Computed properties of InGaV2As4 (Amm2)

This crystal was derived from InGaAl2As4 (Amm2; itself made from InAs by substitution) by replacing Al by V.

Method
We optimised the atoms and lattice with plane-wave r2SCAN in our DFT code, keeping the symmetry. For comparison we relaxed it with PBEsol (our DFT code) and the machine-learned potential MACE-MPA-0.

Computing times, on virtual CPUs of a shared AMD EPYC server
Method | k-points | One run
r2SCAN (our DFT code) | 9×6×6 | 2.2 min on 2 CPUs
PBEsol (our DFT code) | 9×6×6 | 2.5 min on 1 CPU
r2SCAN+rVV10 (VASP) | 9×6×6 | not given
HSE06 (our DFT code) | 9×6×6 | 1.7 min on 16 CPUs
MACE-MPA-0 | n/a | under 1 s on 1 CPU
PBEsol+DMFT (w2dynamics) | 8×6×6 | not given
One run is the wall time to compute the 8-atom cell from scratch, at fixed geometry with those k-points, plus any analysis of its bands, orbitals and charges, which differs between methods. DMFT's k-points and times are for primitive cells, which can have fewer atoms, and one run covers its bands and all the iterations of its loop.

r2SCAN tends to overstate a metal's moments. The density of states is a broadened average over interpolated bands, and can be 20% or more from the value at the Fermi level itself. Bulk InGaV2As4 was computed with parallel spins. At its relaxed geometry under PBEsol, the lower of two antiparallel starts ends within 15 meV per magnetic atom, so the true order is left open.

Properties
Property | Method and value
Formation energy (eV/atom) | r2SCAN gives −0.236, PBEsol gives 0.059, MACE-MPA-0 gives 0.018
Spin moment per atom (μB) | r2SCAN gives 0.50, PBEsol gives 0.49
Volume per atom (Å³) | r2SCAN gives 24.53, PBEsol gives 23.66, MACE-MPA-0 gives 24.74
Bulk modulus (GPa) | PBEsol gives 62, MACE-MPA-0 gives 30
Density of states within 0.4 eV of E_F (states/eV per atom) | r2SCAN gives 0.21, PBEsol gives 0.58

It has no band gap in r2SCAN, and the states at the Fermi level are mainly V d. Dynamical mean-field theory (PBEsol+DMFT in w2dynamics; U = 4.9 eV and J = 0.64 eV on V d; a static U of 2 eV on As p) describes the paramagnet at 600 K. Such results depend on U and J, and some true Mott insulators stay metals. The paramagnet is a bad metal, in which d electrons of V scatter too strongly to form quasiparticles, so it has no mass enhancement. It has unscreened d moments of up to 2.2 μB.

Stability
At 0 K, r2SCAN finds no imaginary vibration at the zone centre.

Structure
The crystal is orthorhombic (Amm2). Its primitive cell in POSCAR format:
InGaV2As4
1.0
4.1222 0 0
0 4.1429 5.7444
0 -4.1429 5.7444
V Ga As In
2 1 4 1
Direct
0.5 0.6266 0.1236
0.5 0.1236 0.6266
0 0.1236 0.1236
0 0.4927 0.0184
0.5 0.9998 0.9998
0 0.0184 0.4927
0.5 0.4874 0.4874
0 0.6277 0.6277